Relaxed structures: Cu3NbS4

In Cu3NbS4, every Cu atom was replaced by Li or Ag. Each began in the structure of Cu3NbS4, and the atoms and the lattice relaxed within its symmetry.

Cu3NbS4 (P-43m), relaxed in r2SCAN (our DFT code):
{"group": "P-43m", "cell": {"a": 5.484}, "sites": [["Cu", "3c", 0, 0.5, 0.5], ["Nb", "1b", 0.5, 0.5, 0.5], ["S", "4e", 0.2568, 0.2568, 0.2568]]}

Cu3NbS4 (P-43m), relaxed in vdW-DF (SIESTA):
{"group": "P-43m", "cell": {"a": 5.639}, "sites": [["Cu", "3c", 0, 0.5, 0.5], ["Nb", "1b", 0.5, 0.5, 0.5], ["S", "4e", 0.2586, 0.2586, 0.2586]]}

Li3NbS4 (P-43m), relaxed in r2SCAN (our DFT code):
{"group": "P-43m", "cell": {"a": 6.065}, "sites": [["Li", "3c", 0, 0.5, 0.5], ["Nb", "1b", 0.5, 0.5, 0.5], ["S", "4e", 0.2837, 0.2837, 0.2837]]}

Li3NbS4 (P-43m), relaxed in vdW-DF (SIESTA):
{"group": "P-43m", "cell": {"a": 6.076}, "sites": [["Li", "3c", 0, 0.5, 0.5], ["Nb", "1b", 0.5, 0.5, 0.5], ["S", "4e", 0.2806, 0.2806, 0.2806]]}

Ag3NbS4 (P-43m), relaxed in r2SCAN (our DFT code):
{"group": "P-43m", "cell": {"a": 6.054}, "sites": [["Ag", "3c", 0, 0.5, 0.5], ["Nb", "1b", 0.5, 0.5, 0.5], ["S", "4e", 0.2771, 0.2771, 0.2771]]}

Ag3NbS4 (P-43m), relaxed in vdW-DF (SIESTA):
{"group": "P-43m", "cell": {"a": 6.149}, "sites": [["Ag", "3c", 0, 0.5, 0.5], ["Nb", "1b", 0.5, 0.5, 0.5], ["S", "4e", 0.2756, 0.2756, 0.2756]]}
